Relaxed structures: CsGeI3

Biaxial strain was applied to CsGeI3 in the (11-20) plane. Positive strain is tensile. Indices refer to the conventional cell of the ordered crystal (R3m). The atoms and the rest of the lattice relaxed, so that the only stress is the imposed one.

CsGeI3 (R3m), relaxed in PBEsol:
{"group": "R3m", "cell": {"a": 8.269, "c": 10.501}, "sites": [["Cs", "3a", 0, 0, 0.9083], ["Ge", "3a", 0, 0, 0.3765], ["I", "9b", 0.1678, 0.3357, 0.2464]]}

CsGeI3 (R3m), -1% biaxial strain in the (11-20) plane, relaxed in PBEsol:
{"group": "Cm", "cell": {"a": 8.389, "b": 8.328, "c": 5.861, "beta": 91.96}, "sites": [["Cs", "2a", 0.409, 0.5, 0.5927], ["Ge", "2a", 0.3766, 0, 0.1238], ["I", "2a", 0.417, 0, 0.5938], ["I", "4b", 0.1607, 0.2507, 0.0888]]}

CsGeI3 (R3m), -0.5% biaxial strain in the (11-20) plane, relaxed in PBEsol:
{"group": "Cm", "cell": {"a": 8.431, "b": 8.297, "c": 5.89, "beta": 91.96}, "sites": [["Cs", "2a", 0.4086, 0.5, 0.5935], ["Ge", "2a", 0.3766, 0, 0.125], ["I", "2a", 0.4155, 0, 0.5928], ["I", "4b", 0.1617, 0.2513, 0.0884]]}

CsGeI3 (R3m), +0.5% biaxial strain in the (11-20) plane, relaxed in PBEsol:
{"group": "Cm", "cell": {"a": 8.516, "b": 8.242, "c": 5.949, "beta": 91.96}, "sites": [["Cs", "2a", 0.408, 0.5, 0.5947], ["Ge", "2a", 0.3763, 0, 0.1269], ["I", "2a", 0.4131, 0, 0.5905], ["I", "4b", 0.1633, 0.2522, 0.0879]]}

CsGeI3 (R3m), +1% biaxial strain in the (11-20) plane, relaxed in PBEsol:
{"group": "Cm", "cell": {"a": 8.558, "b": 8.217, "c": 5.979, "beta": 91.96}, "sites": [["Cs", "2a", 0.4077, 0.5, 0.5954], ["Ge", "2a", 0.3761, 0, 0.1277], ["I", "2a", 0.4119, 0, 0.5892], ["I", "4b", 0.1641, 0.2525, 0.0878]]}

CsGeI3 (R3m), +1% biaxial strain in the (11-20) plane, relaxed in r2SCAN:
{"group": "Cm", "cell": {"a": 8.878, "b": 8.412, "c": 6.161, "beta": 93.05}, "sites": [["Cs", "2a", 0.4053, 0.5, 0.5983], ["Ge", "2a", 0.3705, 0, 0.1324], ["I", "2a", 0.4104, 0, 0.5777], ["I", "4b", 0.1689, 0.2463, 0.0898]]}

CsGeI3 (R3m), +1% biaxial strain in the (11-20) plane, other dimensions held, relaxed in PBEsol:
{"group": "Cm", "cell": {"a": 8.558, "b": 8.269, "c": 5.979, "beta": 91.96}, "sites": [["Cs", "2a", 0.4072, 0.5, 0.5957], ["Ge", "2a", 0.376, 0, 0.1273], ["I", "2a", 0.4125, 0, 0.5887], ["I", "4b", 0.1642, 0.2515, 0.0881]]}
